Relaxed structures: Co2Si

In Co2Si, every Co atom was replaced by Ru, Ir or Pt. Each began in the structure of Co2Si, and the atoms and the lattice relaxed within its symmetry.

Co2Si (P-62m), spin-polarized, relaxed in rMS-RPBEl (VASP):
{"group": "P-62m", "cell": {"a": 5.784, "c": 3.452}, "sites": [["Co", "3f", 0, 0.5902, 0], ["Co", "3g", 0, 0.2501, 0.5], ["Si", "1a", 0, 0, 0], ["Si", "2d", "1/3", "2/3", 0.5]]}

Co2Si (P-62m), spin-polarized, relaxed in HSE06 (our DFT code):
{"group": "P-62m", "cell": {"a": 5.818, "c": 3.447}, "sites": [["Co", "3f", 0, 0.5947, 0], ["Co", "3g", 0, 0.2479, 0.5], ["Si", "1a", 0, 0, 0], ["Si", "2d", "1/3", "2/3", 0.5]]}

Co2Si (P-62m), spin-polarized, relaxed in HISS (our DFT code):
{"group": "P-62m", "cell": {"a": 5.805, "c": 3.47}, "sites": [["Co", "3f", 0, 0.5924, 0], ["Co", "3g", 0, 0.2447, 0.5], ["Si", "1a", 0, 0, 0], ["Si", "2d", "1/3", "2/3", 0.5]]}

Ru2Si (P-62m), relaxed in r2SCAN (our DFT code):
{"group": "P-62m", "cell": {"a": 6.047, "c": 3.802}, "sites": [["Ru", "3f", 0, 0.5946, 0], ["Ru", "3g", 0, 0.2562, 0.5], ["Si", "1a", 0, 0, 0], ["Si", "2d", "1/3", "2/3", 0.5]]}

Ru2Si (P-62m), relaxed in rMS-RPBEl (VASP):
{"group": "P-62m", "cell": {"a": 6.054, "c": 3.792}, "sites": [["Ru", "3f", 0, 0.5932, 0], ["Ru", "3g", 0, 0.255, 0.5], ["Si", "1a", 0, 0, 0], ["Si", "2d", "1/3", "2/3", 0.5]]}

Ru2Si (P-62m), relaxed in HISS (our DFT code):
{"group": "P-62m", "cell": {"a": 5.984, "c": 3.766}, "sites": [["Ru", "3f", 0, 0.5936, 0], ["Ru", "3g", 0, 0.2549, 0.5], ["Si", "1a", 0, 0, 0], ["Si", "2d", "1/3", "2/3", 0.5]]}

Ir2Si (P-62m), unstable to distortion according to a learned potential, relaxed in r2SCAN (our DFT code):
{"group": "P-62m", "cell": {"a": 6.177, "c": 3.786}, "sites": [["Ir", "3f", 0, 0.6082, 0], ["Ir", "3g", 0, 0.2642, 0.5], ["Si", "1a", 0, 0, 0], ["Si", "2d", "1/3", "2/3", 0.5]]}

Ir2Si (P-62m), unstable to distortion according to a learned potential, relaxed in rMS-RPBEl (VASP):
{"group": "P-62m", "cell": {"a": 6.178, "c": 3.757}, "sites": [["Ir", "3f", 0, 0.6052, 0], ["Ir", "3g", 0, 0.2624, 0.5], ["Si", "1a", 0, 0, 0], ["Si", "2d", "1/3", "2/3", 0.5]]}

Ir2Si (P-62m), unstable to distortion according to a learned potential, relaxed in HSE06 (our DFT code):
{"group": "P-62m", "cell": {"a": 6.156, "c": 3.767}, "sites": [["Ir", "3f", 0, 0.608, 0], ["Ir", "3g", 0, 0.2638, 0.5], ["Si", "1a", 0, 0, 0], ["Si", "2d", "1/3", "2/3", 0.5]]}

Ir2Si (P-62m), unstable to distortion according to a learned potential, relaxed in HISS (our DFT code):
{"group": "P-62m", "cell": {"a": 6.149, "c": 3.73}, "sites": [["Ir", "3f", 0, 0.61, 0], ["Ir", "3g", 0, 0.2642, 0.5], ["Si", "1a", 0, 0, 0], ["Si", "2d", "1/3", "2/3", 0.5]]}

Pt2Si (P-62m), relaxed in rMS-RPBEl (VASP):
{"group": "P-62m", "cell": {"a": 6.504, "c": 3.53}, "sites": [["Pt", "3f", 0, 0.6181, 0], ["Pt", "3g", 0, 0.2766, 0.5], ["Si", "1a", 0, 0, 0], ["Si", "2d", "1/3", "2/3", 0.5]]}

Ru2Si (P-62m), held on the lattice of Co2Si, relaxed in r2SCAN (our DFT code):
{"group": "P-62m", "cell": {"a": 5.773, "c": 3.448}, "sites": [["Ru", "3f", 0, 0.5909, 0], ["Ru", "3g", 0, 0.256, 0.5], ["Si", "1a", 0, 0, 0], ["Si", "2d", "1/3", "2/3", 0.5]]}

Ru2Si (P-62m), held on the lattice of Co2Si, relaxed in PBEsol (our DFT code):
{"group": "P-62m", "cell": {"a": 5.746, "c": 3.425}, "sites": [["Ru", "3f", 0, 0.5908, 0], ["Ru", "3g", 0, 0.256, 0.5], ["Si", "1a", 0, 0, 0], ["Si", "2d", "1/3", "2/3", 0.5]]}

Ru2Si (P-62m), held on the lattice of Co2Si, relaxed in rMS-RPBEl (VASP):
{"group": "P-62m", "cell": {"a": 5.785, "c": 3.451}, "sites": [["Ru", "3f", 0, 0.5904, 0], ["Ru", "3g", 0, 0.2554, 0.5], ["Si", "1a", 0, 0, 0], ["Si", "2d", "1/3", "2/3", 0.5]]}

Ru2Si (P-62m), held on the lattice of Co2Si, relaxed in HISS (our DFT code):
{"group": "P-62m", "cell": {"a": 5.804, "c": 3.481}, "sites": [["Ru", "3f", 0, 0.5915, 0], ["Ru", "3g", 0, 0.2552, 0.5], ["Si", "1a", 0, 0, 0], ["Si", "2d", "1/3", "2/3", 0.5]]}
